Relaxed structures: ScRh2NiB

In ScRh2NiB, every Sc atom was replaced by Ti, Y or La. Each began in the structure of ScRh2NiB, and the atoms and the lattice relaxed within its symmetry.

ScRh2NiB (P4/mmm), relaxed in LDA (VASP):
{"group": "P4/mmm", "cell": {"a": 4.053, "c": 3.811}, "sites": [["B", "1d", 0.5, 0.5, 0.5], ["Ni", "1c", 0.5, 0.5, 0], ["Rh", "2e", 0, 0.5, 0.5], ["Sc", "1a", 0, 0, 0]]}

ScRh2NiB (P4/mmm), relaxed in HSE06 (our DFT code):
{"group": "P4/mmm", "cell": {"a": 4.083, "c": 3.856}, "sites": [["B", "1d", 0.5, 0.5, 0.5], ["Ni", "1c", 0.5, 0.5, 0], ["Rh", "2e", 0, 0.5, 0.5], ["Sc", "1a", 0, 0, 0]]}

TiRh2NiB (P4/mmm), spin-polarized, unstable to distortion according to a learned potential, relaxed in PBEsol (our DFT code):
{"group": "P4/mmm", "cell": {"a": 4.028, "c": 3.814}, "sites": [["B", "1d", 0.5, 0.5, 0.5], ["Ni", "1c", 0.5, 0.5, 0], ["Rh", "2e", 0, 0.5, 0.5], ["Ti", "1a", 0, 0, 0]]}

TiRh2NiB (P4/mmm), spin-polarized, unstable to distortion according to a learned potential, relaxed in LDA (VASP):
{"group": "P4/mmm", "cell": {"a": 4.005, "c": 3.78}, "sites": [["B", "1d", 0.5, 0.5, 0.5], ["Ni", "1c", 0.5, 0.5, 0], ["Rh", "2e", 0, 0.5, 0.5], ["Ti", "1a", 0, 0, 0]]}

TiRh2NiB (P4/mmm), spin-polarized, unstable to distortion according to a learned potential, relaxed in r2SCAN+rVV10 (our DFT code):
{"group": "P4/mmm", "cell": {"a": 4.042, "c": 3.81}, "sites": [["B", "1d", 0.5, 0.5, 0.5], ["Ni", "1c", 0.5, 0.5, 0], ["Rh", "2e", 0, 0.5, 0.5], ["Ti", "1a", 0, 0, 0]]}

TiRh2NiB (P4/mmm), spin-polarized, unstable to distortion according to a learned potential, relaxed in HSE06 (our DFT code):
{"group": "P4/mmm", "cell": {"a": 4.056, "c": 3.805}, "sites": [["B", "1d", 0.5, 0.5, 0.5], ["Ni", "1c", 0.5, 0.5, 0], ["Rh", "2e", 0, 0.5, 0.5], ["Ti", "1a", 0, 0, 0]]}

YRh2NiB (P4/mmm), relaxed in PBEsol (our DFT code):
{"group": "P4/mmm", "cell": {"a": 4.152, "c": 3.957}, "sites": [["B", "1d", 0.5, 0.5, 0.5], ["Ni", "1c", 0.5, 0.5, 0], ["Rh", "2e", 0, 0.5, 0.5], ["Y", "1a", 0, 0, 0]]}

YRh2NiB (P4/mmm), relaxed in LDA (VASP):
{"group": "P4/mmm", "cell": {"a": 4.127, "c": 3.921}, "sites": [["B", "1d", 0.5, 0.5, 0.5], ["Ni", "1c", 0.5, 0.5, 0], ["Rh", "2e", 0, 0.5, 0.5], ["Y", "1a", 0, 0, 0]]}

YRh2NiB (P4/mmm), relaxed in r2SCAN+rVV10 (our DFT code):
{"group": "P4/mmm", "cell": {"a": 4.168, "c": 3.959}, "sites": [["B", "1d", 0.5, 0.5, 0.5], ["Ni", "1c", 0.5, 0.5, 0], ["Rh", "2e", 0, 0.5, 0.5], ["Y", "1a", 0, 0, 0]]}

YRh2NiB (P4/mmm), relaxed in HSE06 (our DFT code):
{"group": "P4/mmm", "cell": {"a": 4.159, "c": 3.973}, "sites": [["B", "1d", 0.5, 0.5, 0.5], ["Ni", "1c", 0.5, 0.5, 0], ["Rh", "2e", 0, 0.5, 0.5], ["Y", "1a", 0, 0, 0]]}

LaRh2NiB (P4/mmm), relaxed in PBEsol (our DFT code):
{"group": "P4/mmm", "cell": {"a": 4.225, "c": 4.055}, "sites": [["B", "1d", 0.5, 0.5, 0.5], ["La", "1a", 0, 0, 0], ["Ni", "1c", 0.5, 0.5, 0], ["Rh", "2e", 0, 0.5, 0.5]]}

LaRh2NiB (P4/mmm), relaxed in LDA (VASP):
{"group": "P4/mmm", "cell": {"a": 4.2, "c": 4.022}, "sites": [["B", "1d", 0.5, 0.5, 0.5], ["La", "1a", 0, 0, 0], ["Ni", "1c", 0.5, 0.5, 0], ["Rh", "2e", 0, 0.5, 0.5]]}

LaRh2NiB (P4/mmm), relaxed in TM (VASP):
{"group": "P4/mmm", "cell": {"a": 4.242, "c": 4.068}, "sites": [["B", "1d", 0.5, 0.5, 0.5], ["La", "1a", 0, 0, 0], ["Ni", "1c", 0.5, 0.5, 0], ["Rh", "2e", 0, 0.5, 0.5]]}

LaRh2NiB (P4/mmm), relaxed in r2SCAN+rVV10 (our DFT code):
{"group": "P4/mmm", "cell": {"a": 4.248, "c": 4.065}, "sites": [["B", "1d", 0.5, 0.5, 0.5], ["La", "1a", 0, 0, 0], ["Ni", "1c", 0.5, 0.5, 0], ["Rh", "2e", 0, 0.5, 0.5]]}

LaRh2NiB (P4/mmm), relaxed in HSE06 (our DFT code):
{"group": "P4/mmm", "cell": {"a": 4.233, "c": 4.093}, "sites": [["B", "1d", 0.5, 0.5, 0.5], ["La", "1a", 0, 0, 0], ["Ni", "1c", 0.5, 0.5, 0], ["Rh", "2e", 0, 0.5, 0.5]]}

LaRh2NiB (P4/mmm), held on the lattice of ScRh2NiB, spin-polarized, relaxed in r2SCAN (our DFT code):
{"group": "P4/mmm", "cell": {"a": 4.099, "c": 3.857}, "sites": [["B", "1d", 0.5, 0.5, 0.5], ["La", "1a", 0, 0, 0], ["Ni", "1c", 0.5, 0.5, 0], ["Rh", "2e", 0, 0.5, 0.5]]}

LaRh2NiB (P4/mmm), held on the lattice of ScRh2NiB, spin-polarized, relaxed in PBEsol (our DFT code):
{"group": "P4/mmm", "cell": {"a": 4.077, "c": 3.846}, "sites": [["B", "1d", 0.5, 0.5, 0.5], ["La", "1a", 0, 0, 0], ["Ni", "1c", 0.5, 0.5, 0], ["Rh", "2e", 0, 0.5, 0.5]]}

LaRh2NiB (P4/mmm), held on the lattice of ScRh2NiB, spin-polarized, relaxed in LDA (VASP):
{"group": "P4/mmm", "cell": {"a": 4.053, "c": 3.811}, "sites": [["B", "1d", 0.5, 0.5, 0.5], ["La", "1a", 0, 0, 0], ["Ni", "1c", 0.5, 0.5, 0], ["Rh", "2e", 0, 0.5, 0.5]]}

LaRh2NiB (P4/mmm), held on the lattice of ScRh2NiB, spin-polarized, relaxed in r2SCAN+rVV10 (our DFT code):
{"group": "P4/mmm", "cell": {"a": 4.089, "c": 3.845}, "sites": [["B", "1d", 0.5, 0.5, 0.5], ["La", "1a", 0, 0, 0], ["Ni", "1c", 0.5, 0.5, 0], ["Rh", "2e", 0, 0.5, 0.5]]}
